Relaxed structures: IrCuAl2

Films of IrCuAl2 with (110) faces were cut to different thicknesses. Each has the bulk's composition, and bare surfaces. The in-plane lattice was held at the bulk's, and all atoms relaxed.

The (110) surface of IrCuAl2 (P4/mmm), 4.2 Å film, relaxed in PBEsol (VASP):
8
Lattice="5.9793 0 0 0 4.1935 0 0 0 15.0968" pbc="T T F"
Ir 2.99 0 6.502
Al 1.556 2.097 6.473
Al 4.424 2.097 6.473
Cu 0 0 6.582
Cu 0 2.097 8.515
Al 1.556 0 8.624
Al 4.424 0 8.624
Ir 2.99 2.097 8.594

The (110) surface of IrCuAl2 (P4/mmm), 6.3 Å film, relaxed in PBEsol (VASP):
12
Lattice="5.9793 0 0 0 4.1935 0 0 0 17.1935" pbc="T T F"
Al 1.555 2.097 6.369
Al 4.425 2.097 6.369
Cu 0 0 6.506
Ir 2.99 0 6.572
Al 1.511 0 8.597
Al 4.469 0 8.597
Cu 0 2.097 8.597
Ir 2.99 2.097 8.597
Ir 2.99 0 10.621
Cu 0 0 10.688
Al 1.555 2.097 10.825
Al 4.425 2.097 10.825

The (110) surface of IrCuAl2 (P4/mmm), 8.4 Å film, relaxed in PBEsol (VASP):
16
Lattice="5.9793 0 0 0 4.1935 0 0 0 19.2903" pbc="T T F"
Al 1.566 2.097 6.348
Al 4.413 2.097 6.348
Cu 0 0 6.504
Ir 2.99 0 6.595
Cu 0 2.097 8.522
Al 1.487 0 8.574
Al 4.493 0 8.574
Ir 2.99 2.097 8.645
Ir 2.99 0 10.646
Al 1.487 2.097 10.716
Al 4.493 2.097 10.716
Cu 0 0 10.768
Ir 2.99 2.097 12.695
Cu 0 2.097 12.786
Al 1.566 0 12.942
Al 4.413 0 12.942
